AuTlMn3O8 (Cm)

This crystal was derived from AuInMn3O8 (Cm; itself made from Cd2Mn3O8 by substitution) by replacing In by Tl.

Method
The geometry is from PBEsol (VASP, 520 eV cutoff) under symmetry constraints. Single-point runs followed with r2SCAN (VASP).

Computing times, on virtual CPUs of a shared server
Method | k-points | One run
PBEsol (VASP) | 7×7×7 | 3.1 min on 16 CPUs
r2SCAN (VASP) | 7×7×7 | 6.5 min on 16 CPUs
One run is the wall time to compute the 13-atom cell from scratch, at fixed geometry with those k-points, plus any analysis of its bands, orbitals and charges, which differs between methods.

A machine-learned potential finds that this structure, once disturbed, distorts and gains at least 57 meV per atom. The density of states is a broadened average over interpolated bands, and can be 20% or more from the value at the Fermi level itself. PBEsol often misses the gap of magnetic compounds like this one. The formation energy's elemental references include antiferromagnetic fcc Mn. The spins were started parallel, and another order may lie lower.

Properties
Method | Formation energy (eV/atom) | Spin moment per atom (μB) | Volume per atom (Å³) | Density of states within 0.4 eV of E_F (states/eV per atom)
PBEsol | −1.278 | 0.64 | 11.41 | 0.24
r2SCAN | n/a | 0.68 | n/a | 0.18

It has no band gap in PBEsol, and the states at the Fermi level are mainly Mn d and O p. The machine-learned potential SevenNet-0 has no result, as it relaxes the crystal to another structure.

Structure
The crystal is monoclinic (Cm). Its primitive cell in POSCAR format:
AuTlMn3O8
1.0
5.5232 -2.8872 0.0039
5.5232 2.8872 0.0039
-1.6414 0 4.6489
O Mn Tl Au
8 3 1 1
Direct
0.6048 0.6048 0.4645
0.4003 0.4003 0.549
0.0947 0.0947 0.4045
0.9042 0.9042 0.5955
0.1246 0.6747 0.1141
0.6747 0.1246 0.1141
0.3187 0.8805 0.8933
0.8805 0.3187 0.8933
0.9981 0.9981 0.0064
0.7416 0.2585 0.5031
0.2585 0.7416 0.5031
0.7215 0.7215 0.1607
0.2779 0.2779 0.7986